RhPt2Sn2 (P-3m1)

RhPt2Sn2 was derived from RhPt2Ga2 (P-3m1) by replacing Ga by Sn.

We optimised the atoms and lattice with plane-wave r2SCAN in our DFT code, keeping the symmetry. We then ran RPA@r2SCAN (VASP) on the result. For comparison we relaxed it with the hybrid HSE06 (our DFT code) and the machine-learned potential SevenNet-l3i5.

Computing times, on virtual CPUs of a shared AMD EPYC server
Method | k-points | One run
r2SCAN (our DFT code) | 10×10×7 | 54 s on 1 CPU
r2SCAN (VASP) | 10×10×7 | not given
r2SCAN+SOC (our DFT code) | 10×10×7 | 95 s on 1 CPU
HSE06 (our DFT code) | 8×8×6 | 1.7 min on 4 CPUs
RPA@r2SCAN (VASP) | n/a | not given
SevenNet-l3i5 | n/a | under 1 s on 1 CPU
One run is the wall time to compute the 5-atom cell from scratch, at fixed geometry with those k-points, plus any analysis of its bands, orbitals and charges, which differs between methods. The RPA's time for a cell covers about twenty starts of its program, on the primitive cell and several k-meshes, which count as one run.

A machine-learned potential finds that this structure, once disturbed, distorts and gains at least 35 meV per atom. The RPA's numerical error is about 5 meV per atom in a crystal with a clear gap and 15 in one without, or at times three times that, so it doesn't resolve smaller differences. HSE06 tends to make a metal's bands too wide and its moments too large, so a GGA is often nearer to measurement. The density of states is a broadened average over interpolated bands, and can be 20% or more from the value at the Fermi level itself.

The crystal is trigonal (P-3m1). Its primitive cell in fractional coordinates:
a, b, c = 4.465, 4.465, 5.545 Å; α, β, γ = 90°, 90°, 120°
Sn 0.3333 0.6667 0.7055
Sn 0.6667 0.3333 0.2945
Rh 0 0 0
Pt 0.3333 0.6667 0.2139
Pt 0.6667 0.3333 0.7861

Property | Method and value
Formation energy (eV/atom) | r2SCAN gives −0.351, HSE06 gives −0.472, RPA@r2SCAN gives −0.369, SevenNet-l3i5 gives −0.410
Volume per atom (Å³) | r2SCAN gives 19.15, HSE06 gives 18.98, SevenNet-l3i5 gives 19.68
Density of states at E_F (states/eV per atom) | r2SCAN gives 0.53, HSE06 gives 0.46
Highest phonon at Γ (cm⁻¹) | r2SCAN gives 195, HSE06 gives 196, SevenNet-l3i5 gives 178

It has no band gap in r2SCAN. It has none in HSE06 either.

At 0 K, r2SCAN finds no imaginary vibration at the zone centre, though PBEsol in our DFT code finds it unstable against strain.